Crystal record: La2Ru3Co (R-3m)

The starting structure is a calculated one from the Alexandria database (agm005841518).

The geometry is from PBEsol (our DFT code, 420 eV cutoff) under symmetry constraints. Values from the machine-learned potential SevenNet-l3i5, r2SCAN (our DFT code) and BEEF-vdW (VASP) follow a separate relaxation.

Computing times, on virtual CPUs of a shared Intel Xeon server
Method | k-points | One run
PBEsol (our DFT code) | 9×9×9 | 98 s on 2 CPUs
BEEF-vdW (VASP) | 9×9×9 | not given
r2SCAN (our DFT code) | 9×9×9 | 3.5 min on 2 CPUs
SevenNet-l3i5 | n/a | under 1 s on 1 CPU
PBEsol+DMFT (w2dynamics) | 10×10×10 | not given
One run is the wall time to compute the 6-atom cell from scratch, at fixed geometry with those k-points, plus any analysis of its bands, orbitals and charges, which differs between methods. DMFT's k-points and times are for primitive cells, which can have fewer atoms, and one run covers its bands and all the iterations of its loop.

BEEF-vdW is a GGA with nonlocal correlation for dispersion forces, fitted with surface chemistry in mind. The density of states is a broadened average over interpolated bands, and can be 20% or more from the value at the Fermi level itself. The spins were started parallel, and another order may lie lower.

Property | Method and value
Formation energy (eV/atom) | PBEsol gives −0.078, SevenNet-l3i5 gives −0.122, r2SCAN gives −0.106, BEEF-vdW gives −0.144
Spin moment per atom (μB) | PBEsol gives 0.12, r2SCAN gives 0.14, BEEF-vdW gives 0.13
Volume per atom (Å³) | PBEsol gives 17.62, SevenNet-l3i5 gives 18.56, r2SCAN gives 18.41, BEEF-vdW gives 18.74
Bulk modulus (GPa) | PBEsol gives 150
Density of states at E_F (states/eV per atom) | PBEsol gives 1.18, r2SCAN gives 0.81, BEEF-vdW gives 1.11
Shear modulus (GPa) | PBEsol gives 16
Debye temperature from elasticity (K) | PBEsol gives 164
Highest phonon at Γ (cm⁻¹) | PBEsol gives 238, SevenNet-l3i5 gives 165

It has no band gap in PBEsol, and the states at the Fermi level are mainly Ru d and Co d. Dynamical mean-field theory (PBEsol+DMFT in w2dynamics; U = 7.3 eV and J = 0.88 eV on Co d; U = 4.7 eV and J = 0.62 eV on Ru d; no 4f states) describes the paramagnet at 600 K. Such results depend on U and J. The paramagnet is a Fermi liquid. It has a mass enhancement of 1.6 and no large unscreened d moment.

At 0 K, PBEsol finds no imaginary vibration at the zone centre, though SevenNet-l3i5 finds it unstable, with imaginary vibration at the zone centre (down to 80i cm⁻¹).

data_La2Ru3Co
_symmetry_space_group_name_H-M 'R-3m'
_symmetry_Int_Tables_number 166
_cell_length_a 5.3
_cell_length_b 5.3
_cell_length_c 13.037
_cell_angle_alpha 90
_cell_angle_beta 90
_cell_angle_gamma 120
loop_
_atom_site_label
_atom_site_fract_x
_atom_site_fract_y
_atom_site_fract_z
Co1 0 0 0
Ru1 0 0.5 0.5
La1 0 0 0.3759